Relaxed structures: LiH

In LiH, a fraction x of the H atoms was replaced by I. Every composition used one cell of 8 atoms with 4 of these sites, and the atoms and the lattice relaxed.

LiH (Fm-3m), relaxed in TPSS (VASP):
{"group": "Fm-3m", "cell": {"a": 3.922}, "sites": [["H", "4b", 0, 0, 0.5], ["Li", "4a", 0, 0, 0]]}

LiH (Fm-3m), relaxed in vdW-DF-cx (SIESTA):
{"group": "Fm-3m", "cell": {"a": 4.054}, "sites": [["H", "4b", 0, 0, 0.5], ["Li", "4a", 0, 0, 0]]}

Li4H3I (Pm-3m), unstable to distortion according to a learned potential, relaxed in LDA (Quantum ESPRESSO):
{"group": "Pm-3m", "cell": {"a": 4.916}, "sites": [["H", "3d", 0, 0, 0.5], ["I", "1b", 0.5, 0.5, 0.5], ["Li", "1a", 0, 0, 0], ["Li", "3c", 0, 0.5, 0.5]]}

Li4H3I (Pm-3m), unstable to distortion according to a learned potential, relaxed in vdW-DF-cx (SIESTA):
{"group": "Pm-3m", "cell": {"a": 5.088}, "sites": [["H", "3d", 0, 0, 0.5], ["I", "1b", 0.5, 0.5, 0.5], ["Li", "1a", 0, 0, 0], ["Li", "3c", 0, 0.5, 0.5]]}

Li2HI (P4/mmm), relaxed in PBEsol (VASP):
{"group": "P4/mmm", "cell": {"a": 3.879, "c": 5.314}, "sites": [["H", "1c", 0.5, 0.5, 0], ["I", "1b", 0, 0, 0.5], ["Li", "1a", 0, 0, 0], ["Li", "1d", 0.5, 0.5, 0.5]]}

Li2HI (P4/mmm), relaxed in LDA (Quantum ESPRESSO):
{"group": "P4/mmm", "cell": {"a": 3.821, "c": 5.231}, "sites": [["H", "1c", 0.5, 0.5, 0], ["I", "1b", 0, 0, 0.5], ["Li", "1a", 0, 0, 0], ["Li", "1d", 0.5, 0.5, 0.5]]}

Li2HI (P4/mmm), relaxed in vdW-DF-cx (SIESTA):
{"group": "P4/mmm", "cell": {"a": 3.962, "c": 5.42}, "sites": [["H", "1c", 0.5, 0.5, 0], ["I", "1b", 0, 0, 0.5], ["Li", "1a", 0, 0, 0], ["Li", "1d", 0.5, 0.5, 0.5]]}

Li4HI3 (Pm-3m), unstable to distortion according to a learned potential, relaxed in LDA (Quantum ESPRESSO):
{"group": "Pm-3m", "cell": {"a": 5.612}, "sites": [["H", "1a", 0, 0, 0], ["I", "3c", 0, 0.5, 0.5], ["Li", "1b", 0.5, 0.5, 0.5], ["Li", "3d", 0, 0, 0.5]]}

Li4HI3 (Pm-3m), unstable to distortion according to a learned potential, relaxed in vdW-DF-cx (SIESTA):
{"group": "Pm-3m", "cell": {"a": 5.811}, "sites": [["H", "1a", 0, 0, 0], ["I", "3c", 0, 0.5, 0.5], ["Li", "1b", 0.5, 0.5, 0.5], ["Li", "3d", 0, 0, 0.5]]}

LiI (Fm-3m), relaxed in TPSS (VASP):
{"group": "Fm-3m", "cell": {"a": 5.925}, "sites": [["I", "4b", 0, 0, 0.5], ["Li", "4a", 0, 0, 0]]}

LiI (Fm-3m), relaxed in vdW-DF-cx (SIESTA):
{"group": "Fm-3m", "cell": {"a": 5.989}, "sites": [["I", "4b", 0, 0, 0.5], ["Li", "4a", 0, 0, 0]]}
